Orthorhombic Gd2SmPb3Ge2 from first principles

The starting structure is that of Sm3Ga2Sn3 (Cmcm), with the Sm on one of its sites replaced by Gd, Sn replaced by Pb, and Ga replaced by Ge.

Method
VASP relaxed the atoms and the lattice in PBE+U, with PBE PAW potentials (Ge_d, Sm_3, Gd, Pb_d), a 520 eV cutoff, Gaussian smearing of 0.1 eV, U = 6 eV on Gd f and 4×4×3 k-points along the computed cell's own vectors. The spins are collinear and spin–orbit coupling is left out, so no moment has an orbital part. An atom's moment is the part within a sphere round it, so the atoms' moments needn't add up to the cell's. In a test, a search of spin orders like the one below ended with antiparallel spins for three in four known antiferromagnets, and with parallel ones for seven in eight ferromagnets.

Computing times, on virtual CPUs of a shared server
Method | k-points | Work | Runs | Total CPU time
PBE+U (VASP) | 4×4×3 | 1 cell of 16 atoms, relaxed | 10 | 22 h
A total includes any relaxation, mostly from another method's geometry, and further runs for band edges, spin states, other properties or references, whose cells and meshes can differ.

The 4f electrons of Sm are frozen in the core, as in Sm³⁺, so no computed moment includes theirs. By Hund's rules the free ion has 0.71 μB, from spin and orbit together, and a crystal's field can lower that. The PBE+U formation energy is against the pure elements, each relaxed by the same method, and has no fitted corrections. In a test on known compounds, such values lay typically 0.05 eV per atom from measured enthalpies, and over 0.18 in one case of ten. It doesn't show whether the crystal is stable against other compounds.

Structure
The crystal is orthorhombic (Cmcm). Its 16-atom cell in extended XYZ format, in Å:
16
Lattice="4.9663 -3.9844 0 4.9663 3.9844 0 0 0 10.7668" pbc="T T T"
Ge 4.966 -2.649 10.452
Ge 4.966 2.649 0.315
Ge 4.966 2.649 5.069
Ge 4.966 -2.649 5.698
Sm 4.966 3.093 8.075
Sm 4.966 -3.093 2.692
Gd 2.957 0 0
Gd 6.975 0 0
Gd 6.975 0 5.383
Gd 2.957 0 5.383
Pb 7.837 1.659 8.075
Pb 2.095 -1.659 2.692
Pb 2.095 1.659 8.075
Pb 7.837 -1.659 2.692
Pb 4.966 -0.053 8.075
Pb 4.966 0.053 2.692

Spin moments in μB, without the 4f electrons of Sm, in the same order of atoms:
PBE+U: −0.02 −0.02 0.02 0.02 0.00 0.00 6.96 6.96 −6.96 −6.96 0.00 0.00 0.00 0.00 0.00 0.00

Results
Property | Method and value
Net spin moment of the 16-atom cell, without the 4f electrons of Sm | PBE+U gives 0.00 μB
Formation energy | PBE+U gives −0.425 eV/atom
Volume | PBE+U gives 26.63 Å³ per atom

In PBE+U the state given has antiparallel spins that cancel, and no gap or one of under 0.1 eV. Its spins started with sizes of 7 μB on Gd. The crystal was first relaxed from a start with parallel spins, and two other patterns of signs were then tried at that geometry. The lower lay 14 meV per atom of Gd below the first state, so it was relaxed in its turn and is the one given. The first had parallel spins, with a net moment of 28.77 μB for this cell. An order that wasn't tried may lie lower. The relaxation kept the symmetry of the atoms and their starting spins. Any distortions of under 0.02 Å were then averaged out.